Relaxed structures: Ba2SrTi3O9

In Ba2SrTi3O9, every Ti atom was replaced by Zr, Sn, Hf or Pb. Each began in the structure of Ba2SrTi3O9, and the atoms and the lattice relaxed within its symmetry.

Ba2SrSn3O9 (Cmmm), held on the lattice of Ba2SrTi3O9, relaxed in PBEsol (VASP):
{"group": "Cmmm", "cell": {"a": 5.585, "b": 16.738, "c": 3.946}, "sites": [["Ba", "4j", 0, 0.1657, 0.5], ["O", "2d", 0, 0, 0.5], ["O", "4e", 0.25, 0.25, 0], ["O", "4j", 0, 0.3367, 0.5], ["O", "8p", 0.2448, 0.4187, 0], ["Sn", "2a", 0, 0, 0], ["Sn", "4i", 0, 0.334, 0], ["Sr", "2c", 0, 0.5, 0.5]]}
